Crystal record: MoNb3O8 (C2/m)

MoNb3O8 was modelled from WRu3O8 (C2/m; itself made from RuO2 by substitution) by replacing W by Mo, then replacing Ru by Nb.

The geometry is from PBEsol (VASP, 520 eV cutoff) under symmetry constraints.

Computing times, on virtual CPUs of a shared Intel Xeon server
Method | k-points | One run
PBEsol (VASP) | 6×6×7 | 3.7 min on 8 CPUs
One run is the wall time to compute the 12-atom cell from scratch, at fixed geometry with those k-points, plus any analysis of its bands, orbitals and charges, which differs between methods.

A machine-learned potential finds that this structure, once disturbed, distorts and gains at least 10 meV per atom. PBEsol often misses the gap of magnetic compounds like this one. The density of states is a broadened average over interpolated bands, and can be 20% or more from the value at the Fermi level itself. The spins were started parallel, and another order may lie lower.

The crystal is monoclinic (C2/m). Its primitive cell in extended XYZ format, in Å:
12
Lattice="-0.0275 4.9158 -2.8444 -0.0275 4.9158 2.8444 4.9148 0.0109 0" pbc="T T T"
O 1.019 3.877 -1.428
O 3.841 5.966 1.428
O 3.479 3.508 0
O 1.398 1.41 0
O 1.019 3.877 1.428
O 3.841 5.966 -1.428
O 3.462 8.433 0
O 1.381 6.334 0
Nb 2.444 2.463 -1.422
Nb 2.444 2.463 1.422
Nb -0.027 4.916 0
Mo 0 0 0

Property | PBEsol
Formation energy (eV/atom) | −2.482
Spin moment per atom (μB) | 0.06
Volume per atom (Å³) | 11.45
Density of states within 0.4 eV of E_F (states/eV per atom) | 0.47

It has no band gap in PBEsol, and the states at the Fermi level are mainly Nb d and Mo d. The machine-learned potential PET-OMat-S has no result, as it relaxes the parent to another structure.